Relaxed structures: Pb4AsI5

In Pb4AsI5, every Pb atom was replaced by Sr, Sn or Ba. Each began in the structure of Pb4AsI5, and the atoms and the lattice relaxed within its symmetry.

Pb4AsI5 (C2/m), relaxed in rev-vdW-DF2 (CP2K):
{"group": "C2/m", "cell": {"a": 20.189, "b": 4.565, "c": 9.12, "beta": 104.49}, "sites": [["As", "2a", 0, 0, 0], ["I", "2c", 0, 0, 0.5], ["I", "4i", 0.1659, 0.5, 0.8187], ["I", "4i", 0.1717, 0.5, 0.3433], ["Pb", "4i", 0.0051, 0.5, 0.2295], ["Pb", "4i", 0.1542, 0, 0.0765]]}

Sr4AsI5 (C2/m), relaxed in PBEsol (our DFT code):
{"group": "C2/m", "cell": {"a": 20.077, "b": 4.598, "c": 9.07, "beta": 104.67}, "sites": [["As", "2a", 0, 0, 0], ["I", "2c", 0, 0, 0.5], ["I", "4i", 0.1696, 0.5, 0.8391], ["I", "4i", 0.1697, 0.5, 0.3474], ["Sr", "4i", 0.002, 0.5, 0.2298], ["Sr", "4i", 0.1571, 0, 0.093]]}

Sr4AsI5 (C2/m), relaxed in r2SCAN (our DFT code):
{"group": "C2/m", "cell": {"a": 20.388, "b": 4.672, "c": 9.218, "beta": 104.43}, "sites": [["As", "2a", 0, 0, 0], ["I", "2c", 0, 0, 0.5], ["I", "4i", 0.1685, 0.5, 0.3444], ["I", "4i", 0.1699, 0.5, 0.841], ["Sr", "4i", 0.0015, 0.5, 0.2285], ["Sr", "4i", 0.1564, 0, 0.0927]]}

Sr4AsI5 (C2/m), relaxed in rev-vdW-DF2 (CP2K):
{"group": "C2/m", "cell": {"a": 20.312, "b": 4.641, "c": 9.143, "beta": 104.94}, "sites": [["As", "2a", 0, 0, 0], ["I", "2c", 0, 0, 0.5], ["I", "4i", 0.1687, 0.5, 0.8365], ["I", "4i", 0.1709, 0.5, 0.3492], ["Sr", "4i", 0.0033, 0.5, 0.2315], ["Sr", "4i", 0.1574, 0, 0.0928]]}

Sn4AsI5 (C2/m), relaxed in PBEsol (our DFT code):
{"group": "C2/m", "cell": {"a": 19.304, "b": 4.364, "c": 8.765, "beta": 103.38}, "sites": [["As", "2a", 0, 0, 0], ["I", "2c", 0, 0, 0.5], ["I", "4i", 0.1671, 0.5, 0.3404], ["I", "4i", 0.1681, 0.5, 0.8223], ["Sn", "4i", 0.0012, 0.5, 0.2263], ["Sn", "4i", 0.1534, 0, 0.0776]]}

Sn4AsI5 (C2/m), relaxed in r2SCAN (our DFT code):
{"group": "C2/m", "cell": {"a": 19.706, "b": 4.437, "c": 8.935, "beta": 103.13}, "sites": [["As", "2a", 0, 0, 0], ["I", "2c", 0, 0, 0.5], ["I", "4i", 0.1644, 0.5, 0.3346], ["I", "4i", 0.1666, 0.5, 0.8253], ["Sn", "4i", 0.0011, 0.5, 0.2255], ["Sn", "4i", 0.1506, 0, 0.0751]]}

Sn4AsI5 (C2/m), relaxed in rev-vdW-DF2 (CP2K):
{"group": "C2/m", "cell": {"a": 19.829, "b": 4.476, "c": 8.972, "beta": 103.88}, "sites": [["As", "2a", 0, 0, 0], ["I", "2c", 0, 0, 0.5], ["I", "4i", 0.1664, 0.5, 0.8179], ["I", "4i", 0.1695, 0.5, 0.3422], ["Sn", "4i", 0.0036, 0.5, 0.2283], ["Sn", "4i", 0.1535, 0, 0.0754]]}

Ba4AsI5 (C2/m), relaxed in PBEsol (our DFT code):
{"group": "C2/m", "cell": {"a": 21.234, "b": 4.893, "c": 9.465, "beta": 107.76}, "sites": [["As", "2a", 0, 0, 0], ["Ba", "4i", 0.002, 0.5, 0.234], ["Ba", "4i", 0.1607, 0, 0.112], ["I", "2c", 0, 0, 0.5], ["I", "4i", 0.1687, 0.5, 0.8586], ["I", "4i", 0.1703, 0.5, 0.3635]]}

Ba4AsI5 (C2/m), relaxed in r2SCAN (our DFT code):
{"group": "C2/m", "cell": {"a": 21.569, "b": 4.971, "c": 9.646, "beta": 106.85}, "sites": [["As", "2a", 0, 0, 0], ["Ba", "4i", 0.0013, 0.5, 0.2324], ["Ba", "4i", 0.1594, 0, 0.1079], ["I", "2c", 0, 0, 0.5], ["I", "4i", 0.169, 0.5, 0.3574], ["I", "4i", 0.169, 0.5, 0.8558]]}

Ba4AsI5 (C2/m), relaxed in rev-vdW-DF2 (CP2K):
{"group": "C2/m", "cell": {"a": 21.57, "b": 4.95, "c": 9.584, "beta": 107.78}, "sites": [["As", "2a", 0, 0, 0], ["Ba", "4i", 0.0038, 0.5, 0.236], ["Ba", "4i", 0.1605, 0, 0.1083], ["I", "2c", 0, 0, 0.5], ["I", "4i", 0.1672, 0.5, 0.8498], ["I", "4i", 0.1721, 0.5, 0.3637]]}

Ba4AsI5 (C2/m), held on the lattice of Pb4AsI5, relaxed in HSE06 (our DFT code):
{"group": "C2/m", "cell": {"a": 20.159, "b": 4.542, "c": 9.135, "beta": 103.04}, "sites": [["As", "2a", 0, 0, 0], ["Ba", "4i", 0.0041, 0.5, 0.2387], ["Ba", "4i", 0.1608, 0, 0.0932], ["I", "2c", 0, 0, 0.5], ["I", "4i", 0.1679, 0.5, 0.8145], ["I", "4i", 0.1753, 0.5, 0.3667]]}

Ba4AsI5 (C2/m), held on the lattice of Pb4AsI5, relaxed in PBEsol (our DFT code):
{"group": "C2/m", "cell": {"a": 19.692, "b": 4.46, "c": 8.939, "beta": 103.85}, "sites": [["As", "2a", 0, 0, 0], ["Ba", "4i", 0.0138, 0.5, 0.2452], ["Ba", "4i", 0.1627, 0, 0.0685], ["I", "2c", 0, 0, 0.5], ["I", "4i", 0.1623, 0.5, 0.785], ["I", "4i", 0.1865, 0.5, 0.351]]}

Ba4AsI5 (C2/m), held on the lattice of Pb4AsI5, relaxed in r2SCAN (our DFT code):
{"group": "C2/m", "cell": {"a": 20.087, "b": 4.534, "c": 9.105, "beta": 103.62}, "sites": [["As", "2a", 0, 0, 0], ["Ba", "4i", 0.0078, 0.5, 0.2409], ["Ba", "4i", 0.1615, 0, 0.0839], ["I", "2c", 0, 0, 0.5], ["I", "4i", 0.1657, 0.5, 0.8025], ["I", "4i", 0.1797, 0.5, 0.3614]]}

Ba4AsI5 (C2/m), held on the lattice of Pb4AsI5, relaxed in rev-vdW-DF2 (CP2K):
{"group": "C2/m", "cell": {"a": 20.187, "b": 4.566, "c": 9.118, "beta": 104.48}, "sites": [["As", "2a", 0, 0, 0], ["Ba", "4i", 0.0114, 0.5, 0.2436], ["Ba", "4i", 0.1619, 0, 0.0764], ["I", "2c", 0, 0, 0.5], ["I", "4i", 0.1638, 0.5, 0.7953], ["I", "4i", 0.1829, 0.5, 0.3564]]}
